Relaxed structures: Fe4PtPd

The amount of Au in Fe4PtPd was varied, by putting it in place of one Fe atom in cells of 48, 24 and 6 atoms. In each cell the atoms and the lattice relaxed.

Au substituting for Fe in Fe4PtPd (F-43m), 3.12% Au, spin-polarized, relaxed in PBEsol:
{"group": "R3m", "cell": {"a": 9.44, "c": 23.278}, "sites": [["Au", "3a", 0, 0, 0.813], ["Fe", "3a", 0, 0, 0.3126], ["Fe", "9b", 0.0003, 0.5001, 0.8125], ["Fe", "9b", 0.0005, 0.5003, 0.3126], ["Fe", "9b", 0.0833, 0.1667, 0.2292], ["Fe", "9b", 0.0852, 0.1704, 0.7259], ["Fe", "9b", 0.1662, 0.0831, 0.3956], ["Fe", "9b", 0.1705, 0.0852, 0.8998], ["Fe", "18c", 0.0002, 0.2499, 0.0625], ["Fe", "18c", 0.0837, 0.4166, 0.229], ["Pd", "3a", 0, 0, 0.0011], ["Pd", "3a", 0, 0, 0.5008], ["Pd", "9b", 0.0002, 0.5001, 0.9994], ["Pd", "9b", 0.1697, 0.3395, 0.8343], ["Pt", "3a", 0, 0, 0.1246], ["Pt", "3a", 0, 0, 0.6243], ["Pt", "9b", 0.0085, 0.5042, 0.1235], ["Pt", "9b", 0.1668, 0.3336, 0.9587]]}

Au substituting for Fe in Fe4PtPd (F-43m), 3.12% Au, spin-polarized, relaxed in r2SCAN:
{"group": "R3m", "cell": {"a": 9.62, "c": 23.681}, "sites": [["Au", "3a", 0, 0, 0.8131], ["Fe", "3a", 0, 0, 0.3123], ["Fe", "9b", 0.0003, 0.5001, 0.8123], ["Fe", "9b", 0.0005, 0.5003, 0.3125], ["Fe", "9b", 0.0833, 0.1666, 0.2293], ["Fe", "9b", 0.0847, 0.1695, 0.7265], ["Fe", "9b", 0.1673, 0.0837, 0.3957], ["Fe", "9b", 0.1702, 0.0851, 0.8992], ["Fe", "18c", 0.0002, 0.2497, 0.5623], ["Fe", "18c", 0.0004, 0.2498, 0.0626], ["Pd", "3a", 0, 0, 0.0008], ["Pd", "3a", 0, 0, 0.5009], ["Pd", "9b", 0, 0.5, 0.9996], ["Pd", "9b", 0.1702, 0.3404, 0.8343], ["Pt", "3a", 0, 0, 0.1246], ["Pt", "3a", 0, 0, 0.6247], ["Pt", "9b", 0.0002, 0.5001, 0.6252], ["Pt", "9b", 0.0096, 0.5048, 0.1234]]}

Au substituting for Fe in Fe4PtPd (F-43m), 6.25% Au, spin-polarized, relaxed in PBEsol:
{"group": "R3m", "cell": {"a": 9.469, "c": 11.747}, "sites": [["Au", "3a", 0, 0, 0.3741], ["Fe", "9b", 0.0007, 0.5003, 0.3749], ["Fe", "9b", 0.085, 0.17, 0.5482], ["Fe", "9b", 0.1699, 0.085, 0.2007], ["Fe", "18c", 0.0838, 0.417, 0.5419], ["Pd", "3a", 0, 0, 0.9963], ["Pd", "9b", 0.1697, 0.3393, 0.3325], ["Pt", "3a", 0, 0, 0.7523], ["Pt", "9b", 0.008, 0.504, 0.7524]]}

Au substituting for Fe in Fe4PtPd (F-43m), 6.25% Au, spin-polarized, relaxed in r2SCAN:
{"group": "R3m", "cell": {"a": 9.648, "c": 11.911}, "sites": [["Au", "3a", 0, 0, 0.3739], ["Fe", "9b", 0.0008, 0.5004, 0.3752], ["Fe", "9b", 0.085, 0.17, 0.5467], ["Fe", "9b", 0.1708, 0.0854, 0.202], ["Fe", "18c", 0.0003, 0.2494, 0.8752], ["Pd", "3a", 0, 0, 0.9971], ["Pd", "9b", 0.1701, 0.3403, 0.3322], ["Pt", "3a", 0, 0, 0.7513], ["Pt", "9b", 0.0094, 0.5047, 0.7526]]}

Au substituting for Fe in Fe4PtPd (F-43m), 25% Au, spin-polarized, relaxed in PBEsol:
6
Lattice="0 3.3753 3.3753 3.5615 -0.1862 3.5615 3.3753 3.3753 0" pbc="T T T"
Fe 2.617 2.446 2.617
Fe 4.305 4.134 2.617
Pd 3.448 6.678 3.448
Fe 2.617 4.134 4.305
Au 4.401 2.35 4.401
Pt 5.064 5.062 5.064

Au substituting for Fe in Fe4PtPd (F-43m), 25% Au, spin-polarized, relaxed in r2SCAN:
6
Lattice="0 3.4255 3.4255 3.5973 -0.1718 3.5973 3.4255 3.4255 0" pbc="T T T"
Fe 2.651 2.489 2.651
Fe 4.362 4.2 2.651
Pd 3.493 6.784 3.493
Fe 2.651 4.2 4.362
Au 4.453 2.398 4.453
Pt 5.128 5.148 5.128

Au substituting for Fe in Fe4PtPd (F-43m), 25% Au, spin-polarized, relaxed in HSE06:
6
Lattice="0 3.4639 3.4639 3.6063 -0.1424 3.6063 3.4639 3.4639 0" pbc="T T T"
Fe 2.686 2.554 2.686
Fe 4.373 4.242 2.686
Pd 3.482 6.91 3.482
Fe 2.686 4.242 4.373
Au 4.491 2.436 4.491
Pt 5.189 5.203 5.189
